Monoclinic HfV4 from first principles

This crystal was modelled from TiNb4 (C2/m) by replacing Ti by Hf, then replacing Nb by V.

How was it computed?
The DFT code relaxed the cell in PBEsol, with the DFT code's soft PAW datasets, plane waves to 420 eV, Gaussian smearing of 0.1 eV. A copy was also relaxed with the machine-learned potential MACE-MPA-0 and r2SCAN.

Computing times, on virtual CPUs of a shared AMD EPYC server
Method | k-points | One run
PBEsol | 8×8×12 | 46 s on 1 CPU
r2SCAN | 8×8×12 | 54 s on 1 CPU
MACE-MPA-0 | n/a | under 1 s on 1 CPU
PBEsol+DMFT (w2dynamics) | 12×8×8 | not given
One run is the wall time to compute the 5-atom cell from scratch, at fixed geometry with those k-points, plus any analysis of its bands, orbitals and charges, which differs between methods. DMFT's k-points and times are for primitive cells, which can have fewer atoms, and one run covers its bands and all the iterations of its loop.

The density of states is a broadened average over interpolated bands, and can be 20% or more from the value at the Fermi level itself.

What does the calculation predict?
Property | PBEsol | MACE-MPA-0 | r2SCAN
Formation energy (eV/atom) | 0.141 | 0.130 | 0.144
Volume per atom (Å³) | 14.62 | 15.36 | 15.05
Bulk modulus (GPa) | 161 | 118 | 154
Density of states at E_F (states/eV per atom) | 1.53 | n/a | 1.19
Shear modulus (GPa) | 21 | 23 | 35
Debye temperature from elasticity (K) | 216 | 226 | 279
Highest phonon at Γ (cm⁻¹) | 243 | 217 | 273

It has no band gap in PBEsol, and the states at the Fermi level are mainly V d. The hybrid HSE06 in a DFT program has no result, as it relaxes the crystal to another structure. Dynamical mean-field theory (PBEsol+DMFT in w2dynamics; U = 4.9 eV and J = 0.64 eV on V d) describes the paramagnet at 600 K. Such results depend on U and J. The paramagnet is a Fermi liquid. It has a mass enhancement of 1.3 and no large unscreened d moment.

What is known of its stability?
At 0 K, PBEsol finds it unstable, with imaginary vibration at the zone centre (down to 45i cm⁻¹), though r2SCAN finds no imaginary vibration at the zone centre. In PBEsol it is unstable against its elements.

Where are the atoms?
The crystal is monoclinic (C2/m). Its primitive cell in POSCAR format:
HfV4
1.0
6.2675 -2.1252 0.1287
6.2675 2.1252 0.1287
-0.3176 0 2.7377
Hf V
1 4
Direct
0 0 0
0.2089 0.2089 0.8054
0.7911 0.7911 0.1946
0.3869 0.3869 0.5389
0.6131 0.6131 0.4611